Relaxed structures: BaSrTi2O6

Biaxial strain was applied to BaSrTi2O6 in the (001) plane. Positive strain is tensile. The atoms and the rest of the lattice relaxed, so that the only stress is the imposed one.

BaSrTi2O6 (P4mm), -1.5% biaxial strain in the (001) plane, relaxed in PBEsol (Quantum ESPRESSO):
{"group": "P4mm", "cell": {"a": 3.87, "c": 8.104}, "sites": [["Ba", "1b", 0.5, 0.5, 0.2923], ["O", "1a", 0, 0, 0.2729], ["O", "1a", 0, 0, 0.7807], ["O", "2c", 0, 0.5, 0.0209], ["O", "2c", 0, 0.5, 0.5384], ["Sr", "1b", 0.5, 0.5, 0.7961], ["Ti", "1a", 0, 0, 0.043], ["Ti", "1a", 0, 0, 0.5562]]}

BaSrTi2O6 (P4mm), +3% biaxial strain in the (001) plane, other dimensions held, relaxed in PBEsol (Quantum ESPRESSO):
{"group": "P4mm", "cell": {"a": 4.047, "c": 7.945}, "sites": [["Ba", "1b", 0.5, 0.5, 0.2909], ["O", "1a", 0, 0, 0.2755], ["O", "1a", 0, 0, 0.7809], ["O", "2c", 0, 0.5, 0.0232], ["O", "2c", 0, 0.5, 0.5399], ["Sr", "1b", 0.5, 0.5, 0.7939], ["Ti", "1a", 0, 0, 0.0408], ["Ti", "1a", 0, 0, 0.5518]]}
